Computed properties of Ru2Ni2Cu (C2/m)

The starting structure is that of Ni (Fm-3m), with 2/5 of the Ni replaced by Ru and 1/5 of the Ni replaced by Cu in one ordered arrangement.

The geometry is from PBEsol (VASP, 500 eV cutoff) under symmetry constraints. Values from the machine-learned potential PET-OMat-S follow a separate relaxation.

Computing times, on virtual CPUs of a shared server
Method | k-points | One run
PBEsol (VASP) | 14×14×14 | 3.1 min on 6 CPUs
PET-OMat-S | n/a | under 1 s on 1 CPU
One run is the wall time to compute the 5-atom cell from scratch, at fixed geometry with those k-points, plus any analysis of its bands, orbitals and charges, which differs between methods.

The density of states is a broadened average over interpolated bands, and can be 20% or more from the value at the Fermi level itself. The properties listed below are for a state with no moment on Ni.

The crystal is monoclinic (C2/m). Its primitive cell in extended XYZ format, in Å:
5
Lattice="0 -2.5813 0 -4.2843 1.2907 0.0261 -1.1345 1.2907 -5.3687" pbc="T T T"
Ni -1.928 0 -1.015
Ni -3.491 0 -4.328
Cu 0 -1.291 0
Ru -1.566 -1.291 -3.163
Ru -3.853 1.291 -2.179

At 0 K, PET-OMat-S finds no imaginary vibration in a supercell of 80 atoms. In PBEsol it is unstable against its elements.

Property | Method and value
Formation energy (eV/atom) | PBEsol gives 0.139, PET-OMat-S gives 0.137
Volume per atom (Å³) | PBEsol gives 11.89, PET-OMat-S gives 12.34
Bulk modulus (GPa) | PET-OMat-S gives 204
Density of states at E_F (states/eV per atom) | PBEsol gives 1.16

It has no band gap in PBEsol, and the states at the Fermi level are mainly Ni d and Ru d.